Relaxed structures: CdO

Films of CdO with (001) faces were cut to different thicknesses. Each has the bulk's composition, and bare surfaces. The in-plane lattice was held at the bulk's, and all atoms relaxed.

The (001) surface of CdO (Fm-3m), 7.2 Å film, relaxed in PBE (VASP):
6
Lattice="3.3819 0 0 0 3.3819 0 0 0 17.7793" pbc="T T F"
O 0 0 6.501
Cd 1.691 1.691 6.512
Cd 0 0 8.89
O 1.691 1.691 8.89
O 0 0 11.278
Cd 1.691 1.691 11.268

The (001) surface of CdO (Fm-3m), 16.7 Å film, relaxed in PBE (VASP):
14
Lattice="3.3819 0 0 0 3.3819 0 0 0 27.3378" pbc="T T F"
O 0 0 6.491
Cd 1.691 1.691 6.507
Cd 0 0 8.876
O 1.691 1.691 8.886
O 0 0 11.275
Cd 1.691 1.691 11.274
Cd 0 0 13.669
O 1.691 1.691 13.669
O 0 0 16.063
Cd 1.691 1.691 16.063
Cd 0 0 18.462
O 1.691 1.691 18.452
O 0 0 20.847
Cd 1.691 1.691 20.831

The (001) surface of CdO (Fm-3m), 21.5 Å film, relaxed in PBE (VASP):
18
Lattice="3.3819 0 0 0 3.3819 0 0 0 32.1171" pbc="T T F"
O 0 0 6.487
Cd 1.691 1.691 6.505
Cd 0 0 8.874
O 1.691 1.691 8.883
O 0 0 11.272
Cd 1.691 1.691 11.271
Cd 0 0 13.664
O 1.691 1.691 13.666
O 0 0 16.059
Cd 1.691 1.691 16.059
Cd 0 0 18.453
O 1.691 1.691 18.451
O 0 0 20.845
Cd 1.691 1.691 20.846
Cd 0 0 23.244
O 1.691 1.691 23.234
O 0 0 25.63
Cd 1.691 1.691 25.612
